Monoclinic BaSrScTaO6 from first principles

This crystal was derived from Sr2ScSbO6 (C2/m) by replacing 50% of the Sr by Ba in an ordered pattern, then replacing Sb by Ta.

Method
r2SCAN: meta-GGA DFT (our DFT code), gave the structure
HSE06: hybrid DFT (VASP), at the r2SCAN geometry
PBEsol: plane-wave DFT (our DFT code), relaxed for itself

Computing times, on virtual CPUs of a shared AMD EPYC server
Method | k-points | One run
r2SCAN (our DFT code) | 6×6×6 | 98 s on 1 CPU
PBEsol (our DFT code) | 6×6×6 | 54 s on 1 CPU
r2SCAN (our DFT code, second run) | 6×6×6 | 48 s on 1 CPU
HSE06 (VASP) | 3×3×3 | not given
HSE06+BSE (VASP) | 5×5×5 | not given
One run is the wall time to compute the 10-atom cell from scratch, at fixed geometry with those k-points, plus any analysis of its bands, orbitals and charges, which differs between methods. The time of a method with +BSE in its name includes its semilocal bands and screening, but not the run whose gap it borrows.

Structure
data_BaSrScTaO6
_symmetry_space_group_name_H-M 'Cm'
_symmetry_Int_Tables_number 8
_cell_length_a 9.982
_cell_length_b 5.771
_cell_length_c 5.779
_cell_angle_alpha 90
_cell_angle_beta 125.34
_cell_angle_gamma 90
loop_
_atom_site_label
_atom_site_fract_x
_atom_site_fract_y
_atom_site_fract_z
O1 0.2568 0 0.2287
O2 0.7428 0 0.7893
O3 0.0194 0.2619 0.2709
O4 0.4808 0.2488 0.7178
Sc1 0.9998 0 0.0003
Ba1 0.25 0 0.7501
Sr1 0.75 0 0.2539
Ta1 0.5001 0 0.5003

Stability
At 0 K, r2SCAN finds a vibration that is very soft or unstable.

Properties
Property | Method and value
Band gap (eV) | r2SCAN gives 3.80, HSE06 gives 4.83, PBEsol gives 3.32
Formation energy (eV/atom) | r2SCAN gives −3.494, PBEsol gives −3.285
Volume per atom (Å³) | r2SCAN gives 13.58, PBEsol gives 13.36
Harmonic-mean electron mass (m_e) | r2SCAN gives 0.646, PBEsol gives 0.636
Mean electronic permittivity | r2SCAN gives 4.42, PBEsol gives 4.87
Highest TO phonon at Γ (cm⁻¹) | r2SCAN gives 829, PBEsol gives 817

In r2SCAN the gap is nearly direct; the valence edge is mainly O p; the conduction edge is mainly Ta d and Sc d. Excitons were added by the Bethe-Salpeter equation (HSE06+BSE, in VASP), on PBEsol bands moved rigidly to the gap of HSE06. In tests, such excitons' binding energies lay up to 35% above those of published calculations. The ions are held still. In a polar crystal their screening weakens the real binding, at times severalfold if it is well under 1 eV. The equation's k-mesh and limited bands can put its refractive index 5% off, or 10% near the absorption edge. HSE06's gap is often 1 to 3 eV too narrow in a wide-gap crystal, and about 1 eV in a thin film, which puts the excitons too low by as much, and an index up to 15% too high. In HSE06+BSE, the lowest direct exciton's binding energy is 0.51 eV and the mean refractive index at 589 nm is 2.24. The binding energy counts from the smallest direct gap, and that exciton is dark or weak.